Relaxed structures: CaSn2Te3

In CaSn2Te3, every Ca atom was replaced by Mg, Sr or Ba. Each began in the structure of CaSn2Te3, and the atoms and the lattice relaxed within its symmetry.

CaSn2Te3 (P-3m1), relaxed in TPSS (VASP):
{"group": "P-3m1", "cell": {"a": 4.523, "c": 11.149}, "sites": [["Ca", "1a", 0, 0, 0], ["Sn", "2d", "1/3", "2/3", 0.3351], ["Te", "1b", 0, 0, 0.5], ["Te", "2d", "1/3", "2/3", 0.8336]]}

CaSn2Te3 (P-3m1), relaxed in BLYP (SIESTA):
{"group": "P-3m1", "cell": {"a": 4.656, "c": 11.398}, "sites": [["Ca", "1a", 0, 0, 0], ["Sn", "2d", "1/3", "2/3", 0.3328], ["Te", "1b", 0, 0, 0.5], ["Te", "2d", "1/3", "2/3", 0.8386]]}

MgSn2Te3 (P-3m1), relaxed in PBEsol (Quantum ESPRESSO):
{"group": "P-3m1", "cell": {"a": 4.379, "c": 10.637}, "sites": [["Mg", "1a", 0, 0, 0], ["Sn", "2d", "1/3", "2/3", 0.3282], ["Te", "1b", 0, 0, 0.5], ["Te", "2d", "1/3", "2/3", 0.8496]]}

MgSn2Te3 (P-3m1), relaxed in TPSS (VASP):
{"group": "P-3m1", "cell": {"a": 4.429, "c": 10.835}, "sites": [["Mg", "1a", 0, 0, 0], ["Sn", "2d", "1/3", "2/3", 0.3276], ["Te", "1b", 0, 0, 0.5], ["Te", "2d", "1/3", "2/3", 0.8509]]}

MgSn2Te3 (P-3m1), relaxed in TM (VASP):
{"group": "P-3m1", "cell": {"a": 4.377, "c": 10.668}, "sites": [["Mg", "1a", 0, 0, 0], ["Sn", "2d", "1/3", "2/3", 0.3279], ["Te", "1b", 0, 0, 0.5], ["Te", "2d", "1/3", "2/3", 0.8503]]}

MgSn2Te3 (P-3m1), relaxed in BLYP (SIESTA):
{"group": "P-3m1", "cell": {"a": 4.558, "c": 11.181}, "sites": [["Mg", "1a", 0, 0, 0], ["Sn", "2d", "1/3", "2/3", 0.3269], ["Te", "1b", 0, 0, 0.5], ["Te", "2d", "1/3", "2/3", 0.8528]]}

SrSn2Te3 (P-3m1), relaxed in TPSS (VASP):
{"group": "P-3m1", "cell": {"a": 4.598, "c": 11.338}, "sites": [["Sn", "2d", "1/3", "2/3", 0.3404], ["Sr", "1a", 0, 0, 0], ["Te", "1b", 0, 0, 0.5], ["Te", "2d", "1/3", "2/3", 0.822]]}

SrSn2Te3 (P-3m1), relaxed in BLYP (SIESTA):
{"group": "P-3m1", "cell": {"a": 4.732, "c": 11.586}, "sites": [["Sn", "2d", "1/3", "2/3", 0.3376], ["Sr", "1a", 0, 0, 0], ["Te", "1b", 0, 0, 0.5], ["Te", "2d", "1/3", "2/3", 0.8273]]}

BaSn2Te3 (P-3m1), relaxed in TPSS (VASP):
{"group": "P-3m1", "cell": {"a": 4.669, "c": 11.55}, "sites": [["Ba", "1a", 0, 0, 0], ["Sn", "2d", "1/3", "2/3", 0.3454], ["Te", "1b", 0, 0, 0.5], ["Te", "2d", "1/3", "2/3", 0.811]]}

BaSn2Te3 (P-3m1), relaxed in BLYP (SIESTA):
{"group": "P-3m1", "cell": {"a": 4.811, "c": 11.786}, "sites": [["Ba", "1a", 0, 0, 0], ["Sn", "2d", "1/3", "2/3", 0.3423], ["Te", "1b", 0, 0, 0.5], ["Te", "2d", "1/3", "2/3", 0.8161]]}

SrSn2Te3 (P-3m1), held on the lattice of CaSn2Te3, relaxed in r2SCAN (VASP):
{"group": "P-3m1", "cell": {"a": 4.52, "c": 11.134}, "sites": [["Sn", "2d", "1/3", "2/3", 0.3405], ["Sr", "1a", 0, 0, 0], ["Te", "1b", 0, 0, 0.5], ["Te", "2d", "1/3", "2/3", 0.8223]]}

SrSn2Te3 (P-3m1), held on the lattice of CaSn2Te3, relaxed in PBEsol (Quantum ESPRESSO):
{"group": "P-3m1", "cell": {"a": 4.454, "c": 10.986}, "sites": [["Sn", "2d", "1/3", "2/3", 0.3406], ["Sr", "1a", 0, 0, 0], ["Te", "1b", 0, 0, 0.5], ["Te", "2d", "1/3", "2/3", 0.822]]}

SrSn2Te3 (P-3m1), held on the lattice of CaSn2Te3, relaxed in TPSS (VASP):
{"group": "P-3m1", "cell": {"a": 4.523, "c": 11.152}, "sites": [["Sn", "2d", "1/3", "2/3", 0.3404], ["Sr", "1a", 0, 0, 0], ["Te", "1b", 0, 0, 0.5], ["Te", "2d", "1/3", "2/3", 0.8222]]}

SrSn2Te3 (P-3m1), held on the lattice of CaSn2Te3, relaxed in TM (VASP):
{"group": "P-3m1", "cell": {"a": 4.469, "c": 11.007}, "sites": [["Sn", "2d", "1/3", "2/3", 0.3412], ["Sr", "1a", 0, 0, 0], ["Te", "1b", 0, 0, 0.5], ["Te", "2d", "1/3", "2/3", 0.8206]]}

SrSn2Te3 (P-3m1), held on the lattice of CaSn2Te3, relaxed in BLYP (SIESTA):
{"group": "P-3m1", "cell": {"a": 4.656, "c": 11.41}, "sites": [["Sn", "2d", "1/3", "2/3", 0.3376], ["Sr", "1a", 0, 0, 0], ["Te", "1b", 0, 0, 0.5], ["Te", "2d", "1/3", "2/3", 0.8272]]}
